Relaxed structures: HfZrS4

One point defect at a time was put into a sheet of HfZrS4: S vacancy (next to 1 Hf and 2 Zr); Hf vacancy; Zr vacancy. The perfect cell has 24 atoms. Its lattice was held, and the atoms relaxed.

A sheet of HfZrS4, relaxed in r2SCAN:
24
Lattice="-6.3568 7.3431 0 -6.3568 -7.3431 0 0 0 15.9183" pbc="T T F"
S -6.898 -6.41 6.524
S -6.876 -2.769 6.528
S -10.076 -0.934 6.524
S -3.719 -0.934 6.524
S -6.898 0.934 6.524
S -10.054 2.769 6.528
S -3.697 2.769 6.528
S -6.876 4.574 6.528
Hf -7.946 -4.586 7.959
Hf -4.768 -2.757 7.959
Zr -7.946 -0.921 7.959
Zr -1.589 -0.921 7.959
Zr -11.124 0.921 7.959
Zr -4.768 0.921 7.959
Hf -7.946 2.757 7.959
Hf -4.768 4.586 7.959
S -5.838 -4.574 9.39
S -9.016 -2.769 9.39
S -2.66 -2.769 9.39
S -5.816 -0.934 9.394
S -8.994 0.934 9.394
S -2.637 0.934 9.394
S -5.838 2.769 9.39
S -5.816 6.41 9.394

A sheet of HfZrS4, relaxed in PBEsol:
24
Lattice="-6.2597 7.2321 0 -6.2597 -7.2321 0 0 0 15.9183" pbc="T T F"
S -6.791 -6.315 6.511
S -6.772 -2.725 6.514
S -9.921 -0.918 6.511
S -3.661 -0.918 6.511
S -6.791 0.918 6.511
S -9.902 2.725 6.514
S -3.642 2.725 6.514
S -6.772 4.507 6.514
Hf -7.825 -4.517 7.959
Hf -4.695 -2.715 7.959
Zr -7.825 -0.907 7.959
Zr -1.565 -0.907 7.959
Zr -10.954 0.907 7.959
Zr -4.695 0.907 7.959
Hf -7.825 2.715 7.959
Hf -4.695 4.517 7.959
S -5.747 -4.507 9.405
S -8.877 -2.725 9.405
S -2.618 -2.725 9.405
S -5.728 -0.918 9.407
S -8.858 0.918 9.407
S -2.598 0.918 9.407
S -5.747 2.725 9.405
S -5.728 6.315 9.407

A neutral S vacancy (next to 1 Hf and 2 Zr) in a sheet of HfZrS4, 24-atom cell, spin-polarized, relaxed in r2SCAN:
23
Lattice="-6.3568 7.3431 0 -6.3568 -7.3431 0 0 0 15.9183" pbc="T T F"
S -10.241 -0.954 6.388
S -9.954 2.623 6.433
S -3.613 2.919 6.451
S -6.939 -6.403 6.56
S -6.806 -2.704 6.61
S -6.839 0.879 6.58
S -6.907 4.583 6.576
S -3.833 -0.943 6.669
Zr -8.256 -0.911 7.725
Hf -4.583 -3.057 7.781
Zr -4.588 1.21 7.765
Hf -7.83 -4.529 8.028
Zr -1.608 -0.904 8.02
Zr -11.191 0.846 8.031
Hf -7.88 2.672 8.025
Hf -4.857 4.672 8.024
S -5.793 -4.507 9.449
S -2.71 -2.843 9.394
S -9.002 -2.675 9.357
S -8.944 0.846 9.395
S -2.692 1.003 9.403
S -5.783 2.725 9.416
S -5.9 6.385 9.522

A neutral S vacancy (next to 1 Hf and 2 Zr) in a sheet of HfZrS4, 24-atom cell, spin-polarized, relaxed in PBEsol:
23
Lattice="-6.2597 7.2321 0 -6.2597 -7.2321 0 0 0 15.9183" pbc="T T F"
S -10.096 -0.924 6.401
S -9.81 2.571 6.429
S -3.555 2.88 6.443
S -6.812 -6.309 6.543
S -6.709 -2.658 6.582
S -3.756 -0.921 6.606
S -6.73 0.853 6.569
S -6.795 4.508 6.556
Zr -8.128 -0.901 7.742
Hf -4.51 -2.986 7.767
Zr -4.509 1.177 7.773
Hf -7.725 -4.45 8.023
Zr -1.593 -0.894 8.01
Hf -7.752 2.624 8.022
Hf -4.791 4.582 8.038
Zr -11.045 0.845 8.05
S -2.671 -2.793 9.4
S -8.86 -2.632 9.386
S -8.823 0.825 9.414
S -2.649 0.983 9.415
S -5.691 2.676 9.441
S -5.689 -4.433 9.454
S -5.807 6.296 9.539

A neutral Hf vacancy in a sheet of HfZrS4, 24-atom cell, relaxed in r2SCAN:
23
Lattice="-6.3568 7.3431 0 -6.3568 -7.3431 0 0 0 15.9183" pbc="T T F"
S -7.119 -2.784 6.062
S -10.191 -0.988 6.363
S -3.795 2.815 6.376
S -0.608 0.675 6.586
S -6.958 1.196 6.564
S -7.065 4.592 6.786
S -4.095 -4.356 7.141
S -4.101 -1.142 7.139
Zr -7.867 -0.979 7.506
Hf -7.877 -4.539 7.559
Zr -11.124 0.689 7.959
Zr -4.768 1.152 7.959
Hf -4.768 4.591 7.959
Zr -1.668 -0.979 8.413
Hf -8.015 2.804 8.36
S -5.44 -4.356 8.777
S -5.435 -1.142 8.779
S -8.827 -2.751 9.132
S -8.927 0.675 9.333
S -2.577 1.196 9.354
S -5.74 2.815 9.542
S -5.701 6.355 9.556
S -2.417 -2.784 9.856

A neutral Hf vacancy in a sheet of HfZrS4, 24-atom cell, relaxed in PBEsol:
23
Lattice="-6.2597 7.2321 0 -6.2597 -7.2321 0 0 0 15.9183" pbc="T T F"
S -6.981 -2.742 6.067
S -10.04 -0.977 6.349
S -3.742 2.776 6.362
S -0.6 0.642 6.576
S -6.849 1.198 6.551
S -6.967 4.527 6.776
S -4.03 -4.268 7.137
S -4.032 -1.148 7.138
Zr -7.749 -0.954 7.507
Hf -7.756 -4.477 7.563
Zr -10.954 0.678 7.959
Zr -4.695 1.133 7.959
Hf -4.695 4.521 7.959
Zr -1.64 -0.954 8.412
Hf -7.893 2.755 8.355
S -5.359 -4.268 8.781
S -5.358 -1.148 8.781
S -8.682 -2.705 9.142
S -8.79 0.642 9.342
S -2.541 1.198 9.367
S -5.648 2.776 9.556
S -5.609 6.255 9.569
S -2.409 -2.742 9.852

A neutral Zr vacancy in a sheet of HfZrS4, 24-atom cell, relaxed in r2SCAN:
23
Lattice="-6.3568 7.3431 0 -6.3568 -7.3431 0 0 0 15.9183" pbc="T T F"
S -3.947 -0.949 6.069
S -6.966 -2.728 6.382
S -7.004 0.885 6.368
S -10.12 2.515 6.592
S -3.755 3.027 6.571
S -10.262 -0.916 6.778
S -0.929 0.713 7.129
S -7.28 4.805 7.132
Zr -4.682 0.859 7.515
Hf -4.692 -2.708 7.567
Hf -7.946 -4.356 7.959
Zr -7.946 -0.916 7.959
Hf -7.946 2.527 7.959
Zr -11.21 0.859 8.404
Hf -4.843 4.635 8.351
S -2.255 -2.538 8.786
S -2.249 0.713 8.789
S -5.63 -0.916 9.14
S -5.78 -4.317 9.347
S -5.772 2.515 9.326
S -8.926 -2.728 9.537
S -8.888 0.885 9.55
S -5.588 6.394 9.85

A neutral Zr vacancy in a sheet of HfZrS4, 24-atom cell, relaxed in PBEsol:
23
Lattice="-6.2597 7.2321 0 -6.2597 -7.2321 0 0 0 15.9183" pbc="T T F"
S -3.861 -0.935 6.072
S -6.864 -2.68 6.368
S -6.902 0.864 6.354
S -9.969 2.455 6.58
S -3.698 2.999 6.556
S -10.111 -0.897 6.768
S -0.909 0.677 7.128
S -7.166 4.756 7.128
Zr -4.614 0.856 7.516
Hf -4.622 -2.673 7.573
Hf -7.825 -4.292 7.959
Zr -7.825 -0.903 7.959
Hf -7.825 2.488 7.959
Hf -4.768 4.56 8.346
Zr -11.036 0.856 8.402
S -2.223 -2.476 8.79
S -2.221 0.677 8.791
S -5.538 -0.897 9.15
S -5.681 2.455 9.338
S -5.692 -4.233 9.363
S -8.785 -2.68 9.55
S -8.747 0.864 9.564
S -5.529 6.297 9.846
